Computed properties of Mg2Zn2CdSe4Te (Cm)

Mg2Zn2CdSe4Te was derived from Mg2Zn3Se4Te (R3m; itself made from ZnSe by substitution) by replacing 33.3% of the Zn by Cd in an ordered pattern.

We optimised the atoms and lattice with plane-wave PBEsol in VASP, keeping the symmetry. We then ran the hybrid HSE06 (VASP) on the result.

Computing times, on virtual CPUs of a shared Intel Xeon server
Method | k-points | One run
PBEsol (VASP) | 5×3×5 | 4.1 min on 4 CPUs
r2SCAN (VASP) | 5×3×5 | 6.2 min on 8 CPUs
HSE06 (VASP) | 3×2×3 | 9.2 min on 16 CPUs
One run is the wall time to compute the 20-atom cell from scratch, at fixed geometry with those k-points, plus any analysis of its bands, orbitals and charges, which differs between methods.

Spin-orbit coupling is left out of the properties listed below, though the crystal holds Te.

The crystal is monoclinic (Cm). Its primitive cell in POSCAR format:
Mg2Zn2CdSe4Te
1.0
-4.1873 0 0
0 -7.2647 0.0023
2.0936 1.2053 17.2541
Mg Cd Zn Se Te
4 2 4 8 2
Direct
0.2071 0.3987 0.4142
0.7084 0.9073 0.4169
0.0929 0.6927 0.1858
0.5922 0.2012 0.1844
0.9952 0.0003 0.9905
0.8047 0.6039 0.6095
0.4942 0.4982 0.9884
0.3998 0.799 0.7995
0.9003 0.3004 0.8006
0.3074 0.102 0.6148
0.4703 0.8088 0.9405
0.9714 0.3381 0.9428
0.3788 0.1256 0.7575
0.8806 0.6266 0.7612
0.2809 0.4078 0.5619
0.7832 0.9462 0.5665
0.071 0.0217 0.1421
0.5655 0.5224 0.131
0.1739 0.7247 0.3478
0.672 0.2243 0.3439

Band gap (eV): PBEsol gives 0.54, HSE06 gives 1.57
Formation energy (eV/atom): PBEsol gives −0.749
Volume per atom (Å³): PBEsol gives 26.24
Harmonic-mean electron mass (m_e): PBEsol gives 0.110

In PBEsol the gap is direct in this ordered cell; the valence edge is mainly Te p; the conduction edge is mainly Se s and Zn s.

Its PBEsol energy of mixing from Mg2Zn3Se4Te and Mg2Cd3Se4Te in the R3m structure is +4 meV/atom.